Computed properties of NbPt (P63/mmc)

NbPt was modelled from NbCu (P63/mmc; itself made from SnCu by substitution) by replacing Cu by Pt.

r2SCAN: meta-GGA DFT (our DFT code), gave the structure
PBEsol: plane-wave DFT (our DFT code), relaxed for itself

Computing times, on virtual CPUs of a shared Intel Xeon (Granite Rapids) server
Method | k-points | One run
r2SCAN (our DFT code) | 10×10×8 | 36 s on 1 CPU
r2SCAN (VASP) | 10×10×8 | not given
PBEsol (our DFT code) | 10×10×8 | 23 s on 1 CPU
r2SCAN+SOC (our DFT code) | 10×10×8 | 92 s on 2 CPUs
One run is the wall time to compute the 4-atom cell from scratch, at fixed geometry with those k-points, plus any analysis of its bands, orbitals and charges, which differs between methods.

A machine-learned potential finds that this structure, once disturbed, distorts and gains at least 498 meV per atom. The plasma energy is the unscreened one, from the bands' slopes on the Fermi surface, which was sampled on a fine grid of its own, and not on the k-mesh. It is not the plasmon's energy, which is shifted by transitions between bands. Among metals that have been measured, Drude fits to optical data mostly come within 10% of such values for simple and noble metals. They are up to about 40% lower for transition metals and their compounds, and lower still for strongly correlated ones. The mean over directions is a root mean square. Spin-orbit coupling can matter with Pt: in tests on metals with 5d elements, it lowered the plasma energy by 5% typically and 17% at most. The product ρλ of resistivity and mean free path follows from the Fermi surface alone, which was sampled on a fine grid of its own, and not on the k-mesh. It assumes one mean free path λ for all electrons, and gives neither ρ nor λ by itself. The smaller it is, the less resistivity a thin film's or wire's surfaces add. As a guide to real films it is rough: among metals that have been measured, fits to resistivity against thickness match it for some, and are larger for most, at times tenfold. The mean over directions is a harmonic one. Spin-orbit coupling can matter with Pt: in tests on W and Pt, it raised ρλ by 10 to 25%.

The crystal is hexagonal, P63/mmc (No. 194), with a = 4.046 Å, c = 5.352 Å. Its sites are Pt 2a (0, 0, 0); Nb 2c (1/3, 2/3, 1/4).

Method | Formation energy (eV/atom) | Volume per atom (Å³) | Drude plasma energy (mean over directions), in eV | Resistivity times mean free path, ρλ (mean over directions), in 10⁻¹⁶ Ω m²
r2SCAN | −0.240 | 18.97 | 4.75 | 9.43
PBEsol | −0.105 | 18.62 | 4.72 | 8.53

It has no band gap in r2SCAN, and the states at the Fermi level are mainly Nb d.

At 0 K, the machine-learned potential MACE-MPA-0 finds almost no stiffness against one strain.